Computed properties of AuAg4Zn4 (I4/mmm)

The starting structure is a calculated one from the Alexandria database (agm006051453).

PBEsol: plane-wave DFT (Quantum ESPRESSO), gave the structure
SevenNet-0: machine-learned potential, relaxed for itself

Computing times, on virtual CPUs of a shared Intel Xeon server
Method | k-points | One run
PBEsol (Quantum ESPRESSO) | 9×9×9 | 98 s on 16 CPUs
r2SCAN (VASP) | 9×9×9 | not given
SCAN+rVV10 (VASP) | 9×9×9 | not given
SevenNet-0 | n/a | under 1 s on 1 CPU
One run is the wall time to compute the 9-atom cell from scratch, at fixed geometry with those k-points, plus any analysis of its bands, orbitals and charges, which differs between methods.

The density of states is a broadened average over interpolated bands, and can be 20% or more from the value at the Fermi level itself.

The crystal is tetragonal (I4/mmm). Its primitive cell in JSON:
{"lattice_angstrom": [[0.0, 0.0, -3.6617], [4.3505, -4.3505, -1.8308], [-4.3505, -4.3505, 1.8308]], "species": ["Zn", "Zn", "Zn", "Zn", "Ag", "Ag", "Ag", "Ag", "Au"], "fractional": [[0.6676, 0.0, 0.3353], [0.3324, 0.0, 0.6647], [0.3324, 0.3353, 0.0], [0.6676, 0.6647, 0.0], [0.6738, 0.3262, 0.6738], [0.3262, 0.6738, 0.3262], [0.0, 0.6738, 0.6738], [0.0, 0.3262, 0.3262], [0.0, 0.0, 0.0]]}

At 0 K, SevenNet-0 finds no imaginary vibration in a supercell of 72 atoms.

Method | Formation energy (eV/atom) | Volume per atom (Å³) | Bulk modulus (GPa) | Density of states at E_F (states/eV per atom)
PBEsol | −0.088 | 15.40 | n/a | 0.28
SevenNet-0 | −0.097 | 16.55 | 89 | n/a

It has no band gap in PBEsol.